Magnetic moments of GdRh4C (P6/mmm)

The starting structure is that of YCo4B (P6/mmm), with Y replaced by Gd, B replaced by C, and Co replaced by Rh.

Method
VASP relaxed the atoms and the lattice in PBE+U, with PBE PAW potentials (C, Rh_pv, Gd), a 520 eV cutoff, Gaussian smearing of 0.1 eV, U = 6 eV on Gd f and 6×6×4 k-points along the computed cell's own vectors. The spins are collinear and spin–orbit coupling is left out, so no moment has an orbital part. An atom's moment is the part within a sphere round it, so the atoms' moments needn't add up to the cell's. In a test, a search of spin orders like the one below ended with antiparallel spins for three in four known antiferromagnets, and with parallel ones for seven in eight ferromagnets.

Computing times, on virtual CPUs of a shared server
Method | k-points | Work | Runs | Total CPU time
PBE+U (VASP) | 6×6×4 | 1 cell of 12 atoms, relaxed | 7 | 18 h
A total includes any relaxation, mostly from another method's geometry, and further runs for band edges, spin states, other properties or references, whose cells and meshes can differ.

A machine-learned potential finds that the relaxed structure, once disturbed, distorts and gains about 11 meV per atom or more. The PBE+U formation energy is against the pure elements, each relaxed by the same method, and has no fitted corrections. In a test on known compounds, such values lay typically 0.05 eV per atom from measured enthalpies, and over 0.18 in one case of ten. It doesn't show whether the crystal is stable against other compounds.

Results
Net spin moment of the 12-atom cell: PBE+U gives 14.16 μB
Formation energy: PBE+U gives −0.248 eV/atom
Volume: PBE+U gives 15.24 Å³ per atom

In PBE+U the state given has parallel spins, and no gap or one of under 0.1 eV. Its spins started with sizes of 7 μB on Gd. The crystal was first relaxed from a start with parallel spins, and two other patterns of signs were then tried at that geometry. The first state is the one given. The nearest other had antiparallel spins that cancel, and lay 4 meV per atom of Gd above it. So small a difference leaves the true order open. The relaxation kept the symmetry of the atoms and their starting spins. Any distortions of under 0.02 Å were then averaged out.

Structure
The crystal is hexagonal, P6/mmm (No. 191), with a = 5.364 Å, c = 7.338 Å. These and the sites are of the conventional cell, and the computed one has 12 atoms.

Element | Site | Position | Spin moment in PBE+U (μB)
C | 2d | 1/3, 2/3, 1/2 | 0.00
Rh | 2c | 1/3, 2/3, 0 | −0.03
Rh | 6i | 0, 1/2, 0.3060 | −0.04
Gd | 1b | 0, 0, 1/2 | 6.90
Gd | 1a | 0, 0, 0 | 6.92